Magnetic moments of Sr3IrCrO6 (R-3c)

The starting structure is that of Sr3CuIrO6 (C2/c), with Cu replaced by Cr.

VASP relaxed the atoms and the lattice in PBE+U, with PBE PAW potentials (O, Cr_pv, Sr_sv, Ir), a 520 eV cutoff, Gaussian smearing of 0.05 eV, U = 3.7 eV on Cr d and 4×4×4 k-points along the computed cell's own vectors. r2SCAN was run once at that geometry, with no U, from the same starting spins. Its potential for Cr has the 3p shell in the core. The spins are collinear and spin–orbit coupling is left out, so no moment has an orbital part. An atom's moment is the part within a sphere round it, so the atoms' moments needn't add up to the cell's. In a test, such moments on V to Ni lay typically 0.2 to 0.4 μB from measured ordered moments. In a test, a search of spin orders like the one below ended with antiparallel spins for three in four known antiferromagnets, and with parallel ones for seven in eight ferromagnets.

Computing times, on virtual CPUs of a shared server
Method | k-points | Work | Runs | Total CPU time
PBE+U (VASP) | 4×4×4 | 1 cell of 22 atoms, relaxed | 11 | 13 h
r2SCAN (VASP) | 4×4×4 | 1 cell of 22 atoms, fixed geometry | 1 | 1.7 h
A total includes any relaxation, mostly from another method's geometry, and further runs for band edges, spin states, other properties or references, whose cells and meshes can differ.

The PBE+U formation energy is against the pure elements, each relaxed by the same method but with no U on Cr. It includes the fitted corrections of Wang et al. (2021) that the Materials Project uses: −0.687 eV for each O and −1.999 eV for each Cr. In a test on known compounds, such values lay typically 0.05 eV per atom from measured enthalpies, and over 0.18 in one case of ten. It doesn't show whether the crystal is stable against other compounds.

The crystal is trigonal (R-3c). Its 22-atom cell in POSCAR format:
Sr3IrCrO6
1.0
4.6973 -4.8108 -0.0371
4.6973 4.8108 -0.0371
-0.1764 0 6.7216
O Cr Sr Ir
12 2 6 2
Direct
0.1005 0.7929 0.4758
0.2071 0.8995 0.0242
0.8995 0.2071 0.5242
0.7929 0.1005 0.9758
0.9758 0.6005 0.7929
0.3995 0.0242 0.7071
0.0242 0.3995 0.2071
0.6005 0.9758 0.2929
0.2929 0.4758 0.6005
0.5242 0.7071 0.8995
0.7071 0.5242 0.3995
0.4758 0.2929 0.1005
0.25 0.75 0.75
0.75 0.25 0.25
0.382 0.618 0.25
0.618 0.382 0.75
0.25 0.118 0.382
0.882 0.75 0.118
0.75 0.882 0.618
0.118 0.25 0.882
0.5 0 0
0 0.5 0.5

Spin moments in μB, in the same order of atoms:
PBE+U: −0.02 −0.02 0.02 0.02 −0.02 −0.02 0.02 0.02 −0.02 −0.02 0.02 0.02 3.00 −3.00 0.00 0.00 0.00 0.00 0.00 0.00 0.00 0.00
r2SCAN: −0.01 −0.01 0.01 0.01 −0.01 −0.01 0.01 0.01 −0.01 −0.01 0.01 0.01 2.91 −2.91 0.00 0.00 0.00 0.00 0.00 0.00 0.00 0.00

Net spin moment of the 22-atom cell: PBE+U gives 0.00 μB, r2SCAN gives 0.00 μB
Formation energy: PBE+U gives −2.496 eV/atom
Volume: PBE+U gives 13.81 Å³ per atom

In PBE+U the state given has antiparallel spins that cancel, and a gap at the computed k-points. Its spins started with sizes of 4 μB on Cr. The crystal was first relaxed from a start with parallel spins, and one other pattern of signs was then tried at that geometry. That lay 6 meV per atom of Cr below the first state, so it was relaxed in its turn and is the one given. The first had parallel spins, with a net moment of 6.00 μB for this cell. So small a difference leaves the true order open. The relaxation kept the symmetry of the atoms and their starting spins. Any distortions of under 0.02 Å were then averaged out. The crystal started in the space group C2/c and ended in R-3c. That change may belong to this one state at 0 K, and need not be seen in a sample.